Relaxed structures: NaCrS2

Films of NaCrS2 with (11-20) faces were cut to different thicknesses. Each has the bulk's composition, and bare surfaces. The in-plane lattice was held at the bulk's, and all atoms relaxed.

NaCrS2 (R-3m), spin-polarized, relaxed in r2SCAN:
{"group": "R-3m", "cell": {"a": 3.578, "c": 19.339}, "sites": [["Cr", "3a", 0, 0, 0], ["Na", "3b", 0, 0, 0.5], ["S", "6c", 0, 0, 0.2664]]}

The (11-20) surface of NaCrS2 (R-3m), 3.5 Å film, spin-polarized, relaxed in r2SCAN:
8
Lattice="6.769 -0.0109 0 -1.8813 5.9041 0 0 0 14.769" pbc="T T F"
Na 3.385 -0.005 6.385
S 0.864 1.784 6.414
S 4.024 4.109 6.414
Cr -0.941 2.952 7.249
Cr 0 0 7.52
S 4.965 1.157 8.355
Na 2.444 2.947 8.384
S -0.077 4.736 8.355

The (11-20) surface of NaCrS2 (R-3m), 3.5 Å film, spin-polarized, relaxed in PBEsol:
8
Lattice="6.7279 0 0 -1.8604 5.8386 0 0 0 14.769" pbc="T T F"
Na 3.364 0 6.413
S 0.809 1.806 6.372
S 4.058 4.033 6.372
Cr -0.93 2.919 7.32
Cr 0 0 7.449
S 4.989 1.113 8.397
Na 2.434 2.919 8.356
S -0.121 4.725 8.397

The (11-20) surface of NaCrS2 (R-3m), 5.3 Å film, spin-polarized, relaxed in r2SCAN:
12
Lattice="6.769 -0.0109 0 -1.8813 5.9041 0 0 0 16.5379" pbc="T T F"
Na 3.385 -0.005 6.177
S 0.72 1.564 6.472
S 4.168 4.329 6.472
Cr -0.941 2.952 7.067
Cr 0 0 8.269
S 4.759 1.303 8.269
Na 2.444 2.947 8.269
S 0.128 4.59 8.269
Cr -0.941 2.952 9.471
S 0.72 1.564 10.066
S 4.168 4.329 10.066
Na 3.385 -0.005 10.361

The (11-20) surface of NaCrS2 (R-3m), 5.3 Å film, spin-polarized, relaxed in PBEsol:
12
Lattice="6.7279 0 0 -1.8604 5.8386 0 0 0 16.5379" pbc="T T F"
Na 3.364 0 6.19
S 0.683 1.534 6.474
S 4.184 4.305 6.474
Cr -0.93 2.919 7.096
Cr 0 0 8.269
S 4.744 1.31 8.269
Na 2.434 2.919 8.269
S 0.124 4.529 8.269
Cr -0.93 2.919 9.442
S 0.683 1.534 10.064
S 4.184 4.305 10.064
Na 3.364 0 10.348

The (11-20) surface of NaCrS2 (R-3m), 7.1 Å film, spin-polarized, relaxed in r2SCAN:
16
Lattice="6.769 -0.0109 0 -1.8813 5.9041 0 0 0 18.3069" pbc="T T F"
Na 3.385 -0.005 6.344
S 0.792 1.483 6.413
S 4.096 4.41 6.413
Cr -0.941 2.952 6.826
Cr 0 0 8.135
Na 2.444 2.947 8.064
S 4.878 1.486 8.298
S 0.01 4.407 8.298
S 0.951 1.455 10.009
S 3.937 4.438 10.009
Na 3.385 -0.005 10.242
Cr -0.941 2.952 10.172
Cr 0 0 11.481
S 5.037 1.458 11.894
S -0.149 4.435 11.894
Na 2.444 2.947 11.963

The (11-20) surface of NaCrS2 (R-3m), 7.1 Å film, spin-polarized, relaxed in PBEsol:
16
Lattice="6.7279 0 0 -1.8604 5.8386 0 0 0 18.3069" pbc="T T F"
Na 3.364 0 6.353
S 0.758 1.456 6.453
S 4.109 4.382 6.453
Cr -0.93 2.919 6.869
Na 2.434 2.919 8.063
Cr 0 0 8.169
S 4.865 1.474 8.32
S 0.002 4.365 8.32
S 0.933 1.445 9.987
S 3.935 4.393 9.987
Cr -0.93 2.919 10.138
Na 3.364 0 10.244
Cr 0 0 11.438
S 5.04 1.463 11.854
S -0.172 4.376 11.854
Na 2.434 2.919 11.954

The (11-20) surface of NaCrS2 (R-3m), 8.8 Å film, spin-polarized, relaxed in r2SCAN:
20
Lattice="6.769 -0.0109 0 -1.8813 5.9041 0 0 0 20.0758" pbc="T T F"
Na 3.385 -0.005 6.278
S 0.805 1.485 6.414
S 4.082 4.408 6.414
Cr -0.941 2.952 6.777
Na 2.444 2.947 8.136
Cr 0 0 8.186
S 4.888 1.502 8.278
S 0 4.391 8.278
Na 3.385 -0.005 10.038
S 0.913 1.386 10.038
Cr -0.941 2.952 10.038
S 3.975 4.507 10.038
S 4.888 1.502 11.797
S 0 4.391 11.797
Cr 0 0 11.89
Na 2.444 2.947 11.94
Cr -0.941 2.952 13.299
S 0.805 1.485 13.662
S 4.082 4.408 13.662
Na 3.385 -0.005 13.797

The (11-20) surface of NaCrS2 (R-3m), 8.8 Å film, spin-polarized, relaxed in PBEsol:
20
Lattice="6.7279 0 0 -1.8604 5.8386 0 0 0 20.0758" pbc="T T F"
Na 3.364 0 6.305
S 0.778 1.451 6.462
S 4.089 4.387 6.462
Cr -0.93 2.919 6.815
Cr 0 0 8.215
Na 2.434 2.919 8.155
S 4.885 1.494 8.307
S -0.018 4.344 8.307
Na 3.364 0 10.038
S 0.889 1.363 10.038
Cr -0.93 2.919 10.038
S 3.979 4.476 10.038
S 4.885 1.494 11.768
S -0.018 4.344 11.768
Cr 0 0 11.861
Na 2.434 2.919 11.921
Cr -0.93 2.919 13.261
S 0.778 1.451 13.613
S 4.089 4.387 13.613
Na 3.364 0 13.77
